Relaxed structures: MoWN2

Biaxial strain was applied to MoWN2 in the (0001) plane. Positive strain is tensile. The atoms and the rest of the lattice relaxed, so that the only stress is the imposed one.

MoWN2 (P-6m2), relaxed in PBEsol (VASP):
{"group": "P-6m2", "cell": {"a": 2.849, "c": 11.414}, "sites": [["Mo", "2g", 0, 0, 0.1234], ["N", "1e", "2/3", "1/3", 0], ["N", "1f", "2/3", "1/3", 0.5], ["N", "2i", "2/3", "1/3", 0.2538], ["W", "2g", 0, 0, 0.3741]]}

MoWN2 (P-6m2), -1% biaxial strain in the (0001) plane, relaxed in PBEsol (VASP):
{"group": "P-6m2", "cell": {"a": 2.82, "c": 11.493}, "sites": [["Mo", "2g", 0, 0, 0.1235], ["N", "1e", "2/3", "1/3", 0], ["N", "1f", "2/3", "1/3", 0.5], ["N", "2i", "2/3", "1/3", 0.2536], ["W", "2g", 0, 0, 0.3742]]}

MoWN2 (P-6m2), +1% biaxial strain in the (0001) plane, relaxed in PBEsol (VASP):
{"group": "P-6m2", "cell": {"a": 2.877, "c": 11.342}, "sites": [["Mo", "2g", 0, 0, 0.1233], ["N", "1e", "2/3", "1/3", 0], ["N", "1f", "2/3", "1/3", 0.5], ["N", "2i", "2/3", "1/3", 0.2539], ["W", "2g", 0, 0, 0.3741]]}

MoWN2 (P-6m2), +2% biaxial strain in the (0001) plane, relaxed in PBEsol (VASP):
{"group": "P-6m2", "cell": {"a": 2.906, "c": 11.266}, "sites": [["Mo", "2g", 0, 0, 0.1233], ["N", "1e", "2/3", "1/3", 0], ["N", "1f", "2/3", "1/3", 0.5], ["N", "2i", "2/3", "1/3", 0.2541], ["W", "2g", 0, 0, 0.374]]}

MoWN2 (P-6m2), +2% biaxial strain in the (0001) plane, other dimensions held, relaxed in PBEsol (VASP):
{"group": "P-6m2", "cell": {"a": 2.906, "c": 11.414}, "sites": [["Mo", "2g", 0, 0, 0.1231], ["N", "1e", "2/3", "1/3", 0], ["N", "1f", "2/3", "1/3", 0.5], ["N", "2i", "2/3", "1/3", 0.2551], ["W", "2g", 0, 0, 0.3742]]}
